Computed properties of H5NCl2 (Imm2)

The starting structure is a calculated one from the Alexandria database (agm005882616).

Method
We optimised the atoms and lattice with plane-wave HSE06+D3 in VASP, keeping the symmetry. For comparison we relaxed it with r2SCAN+D3(BJ) (VASP) and the machine-learned potential PET-OMat-S+D3(BJ).

Computing times, on virtual CPUs of a shared Intel Xeon server
Method | k-points | One run
HSE06+D3 (VASP) | 4×4×4 | 6.5 min on 2 CPUs
r2SCAN+D3(BJ) (VASP) | 6×6×6 | 3.3 min on 1 CPU
r2SCAN+rVV10 (VASP) | 6×6×6 | 3.6 min on 1 CPU
HLE17 (VASP) | 6×6×6 | 3.4 min on 1 CPU
DD-RSH-CAM (VASP) | 3×3×3 | 1.7 min on 1 CPU
HSE06+BSE (VASP) | 8×8×8 | 48 min on 16 CPUs
PET-OMat-S+D3(BJ) | n/a | under 1 s on 1 CPU
One run is the wall time to compute the 8-atom cell from scratch, at fixed geometry with those k-points, plus any analysis of its bands, orbitals and charges, which differs between methods. One run of DD-RSH-CAM (VASP) leaves out the run for its permittivity. Semilocal runs correct the energies, forces and stresses of HSE06+D3 (VASP) for a coarse k-mesh, and a single run's time leaves them out. The time of a method with +BSE in its name includes its semilocal bands and screening, but not the run whose gap it borrows.

HSE06+D3 (VASP): In tests on layered crystals, this functional mostly had a layer's own lattice within 1%, but put the layers 2 to 3% too far apart.

Structure
The crystal is orthorhombic (Imm2). Its primitive cell in JSON:
{"lattice_angstrom": [[2.9718, 3.4289, 2.7337], [2.9718, 3.4289, -2.7337], [-5.9436, 0.0, 0.0]], "species": ["H", "H", "H", "H", "H", "N", "Cl", "Cl"], "fractional": [[0.9567, 0.9567, 0.4575], [0.0887, 0.0887, 0.9488], [0.0887, 0.0887, 0.2302], [0.7608, 0.0689, 0.9157], [0.0689, 0.7608, 0.9157], [0.0017, 0.0017, 0.0025], [0.7616, 0.7616, 0.2624], [0.237, 0.237, 0.7378]]}

Properties
Property | Method and value
Band gap (eV) | HSE06+D3 gives 6.80, r2SCAN+D3(BJ) gives 6.17
Formation energy (eV/atom) | r2SCAN+D3(BJ) gives −0.681, PET-OMat-S+D3(BJ) gives −0.761
Volume per atom (Å³) | HSE06+D3 gives 13.93, r2SCAN+D3(BJ) gives 13.45, PET-OMat-S+D3(BJ) gives 13.64
Bulk modulus (GPa) | PET-OMat-S+D3(BJ) gives 15

In HSE06+D3 the gap is nearly direct. Local-orbital LDA in the program SIESTA disagrees on the volume per atom, giving 12.10 Å³. The hybrid DD-RSH-CAM in the program VASP disagrees on the band gap, giving 9.14 eV. Excitons were added by the Bethe-Salpeter equation (HSE06+BSE, in VASP), on PBEsol bands moved rigidly to the gap of HSE06+D3. In tests, such excitons' binding energies lay up to 35% above those of published calculations. The ions are held still. In a polar crystal their screening weakens the real binding, at times severalfold if it is well under 1 eV. The equation's k-mesh and limited bands can put its refractive index 5% off, or 10% near the absorption edge. HSE06's gap is often 1 to 3 eV too narrow in a wide-gap crystal, and about 1 eV in a thin film, which puts the excitons too low by as much, and an index up to 15% too high. In HSE06+BSE, the lowest direct exciton's binding energy is 1.19 eV, the lowest bright exciton's energy is 5.68 eV and the mean refractive index at 589 nm is 1.69. The binding energy counts from the smallest direct gap, and that exciton is bright.

Stability
At 0 K, rev-vdW-DF2 in the program VASP finds no imaginary vibration at the zone centre.